Relaxed structures from a DFT study of Ge (Fd-3m) with Tl on 1.56% of the Ge sites (6.8×10²⁰ cm⁻³); periodic array of neutral dopants, at the undoped r2SCAN lattice

They can include metastable forms, forms that only their symmetry keeps from distorting, and reference structures, such as a clean host or a free molecule. Many lattices were held, and may come from another functional.

A doped cell (63 Ge and 1 Tl atoms), relaxed in r2SCAN on the undoped crystal's lattice:
64
Lattice="11.353 0 0 0 11.353 0 0 0 11.353" pbc="T T T"
Ge 0.732 0.696 0.729
Ge 6.367 0.728 0.729
Ge 3.548 3.548 0.706
Ge 9.213 3.57 0.728
Ge 0.708 6.388 0.706
Ge 6.39 6.39 0.706
Ge 3.551 9.228 0.706
Ge 9.239 9.208 0.729
Ge 4.954 2.132 2.143
Ge 10.641 2.127 2.121
Ge 2.127 4.967 2.125
Ge 7.81 4.983 2.141
Ge 4.97 7.81 2.126
Ge 10.642 7.794 2.141
Ge 2.145 10.645 2.142
Ge 7.808 10.649 2.121
Ge 3.549 0.712 3.544
Ge 9.224 0.712 3.547
Ge 0.709 3.546 3.544
Ge 6.391 3.548 3.547
Ge 3.548 6.389 3.545
Ge 9.226 6.388 3.545
Ge 0.708 9.229 3.548
Ge 6.39 9.228 3.544
Ge 2.148 2.131 4.949
Ge 10.645 4.985 4.949
Ge 7.808 7.792 4.949
Ge 4.952 10.646 4.948
Ge 7.81 2.129 4.973
Ge 4.971 4.969 4.966
Ge 2.129 7.811 4.967
Ge 10.642 10.65 4.974
Ge 0.732 0.728 6.364
Ge 6.364 0.696 6.363
Ge 3.551 3.55 6.386
Ge 9.242 3.572 6.364
Ge 0.709 6.39 6.385
Ge 6.39 6.386 6.386
Ge 3.549 9.228 6.387
Ge 9.21 9.204 6.364
Ge 10.717 2.204 7.732
Ge 7.733 10.573 7.729
Ge 4.975 2.13 7.807
Ge 2.145 4.985 7.806
Ge 7.811 4.963 7.808
Ge 4.955 7.792 7.805
Ge 10.643 7.814 7.808
Ge 2.125 10.649 7.805
Ge 3.55 0.712 9.222
Tl 9.224 0.71 9.222
Ge 0.733 3.57 9.208
Ge 6.368 3.572 9.238
Ge 3.55 6.389 9.223
Ge 9.226 6.39 9.223
Ge 0.734 9.207 9.237
Ge 6.367 9.206 9.208
Ge 2.124 2.127 10.639
Ge 4.954 4.985 10.642
Ge 10.644 4.964 10.639
Ge 2.145 7.793 10.64
Ge 7.81 7.815 10.639
Ge 4.976 10.65 10.64
Ge 7.735 2.205 10.715
Ge 10.718 10.573 10.715
